Relaxed structures: Li3As

Films of Li3As with (111) faces were cut to different thicknesses. Each has the bulk's composition, and bare surfaces. The in-plane lattice was held at the bulk's, and all atoms relaxed.

The (111) surface of Li3As (Pm-3m), 4.5 Å film, relaxed in PBEsol (GPAW):
8
Lattice="5.563 0 0 -2.7815 4.8177 0 0 0 15.271" pbc="T T F"
Li 0 1.678 6.522
Li -1.329 3.979 6.522
Li 1.329 3.979 6.522
As 2.782 1.606 6.6
Li 1.453 0.839 8.749
Li 4.11 0.839 8.749
Li 2.782 3.14 8.749
As 0 3.212 8.671

The (111) surface of Li3As (Pm-3m), 6.8 Å film, relaxed in PBEsol (GPAW):
12
Lattice="5.563 0 0 -2.7815 4.8177 0 0 0 17.5419" pbc="T T F"
As 2.782 1.606 6.625
Li 0 1.672 6.565
Li -1.333 3.981 6.565
Li 1.333 3.981 6.565
Li 1.391 0.803 8.771
Li 4.172 0.803 8.771
As 0 3.212 8.771
Li 2.782 3.212 8.771
As 0 0 10.917
Li -1.333 2.442 10.977
Li 1.333 2.442 10.977
Li 0 4.751 10.977

The (111) surface of Li3As (Pm-3m), 9.1 Å film, relaxed in PBEsol (GPAW):
16
Lattice="5.563 0 0 -2.7815 4.8177 0 0 0 19.8129" pbc="T T F"
Li 0 1.663 6.528
Li -1.341 3.986 6.528
Li 1.341 3.986 6.528
As 2.782 1.606 6.608
As 0 3.212 8.72
Li 1.39 0.802 8.778
Li 4.173 0.802 8.778
Li 2.782 3.213 8.778
Li -1.39 2.409 11.035
Li 1.39 2.409 11.035
Li 0 4.817 11.035
As 0 0 11.093
As 2.782 1.606 13.205
Li 0 1.548 13.285
Li -1.441 4.044 13.285
Li 1.441 4.044 13.285

The (111) surface of Li3As (Pm-3m), 11.4 Å film, relaxed in PBEsol (GPAW):
20
Lattice="5.563 0 0 -2.7815 4.8177 0 0 0 22.0838" pbc="T T F"
Li 0 1.665 6.531
Li -1.339 3.985 6.531
Li 1.339 3.985 6.531
As 2.782 1.606 6.58
As 0 3.212 8.737
Li 1.402 0.809 8.765
Li 4.161 0.809 8.765
Li 2.782 3.199 8.765
As 0 0 11.042
Li 2.782 0 11.042
Li -1.391 2.409 11.042
Li 1.391 2.409 11.042
Li 0 1.618 13.318
As 2.782 1.606 13.347
Li -1.38 4.009 13.318
Li 1.38 4.009 13.318
As 0 3.212 15.504
Li 1.442 0.833 15.553
Li 4.121 0.833 15.553
Li 2.782 3.152 15.553
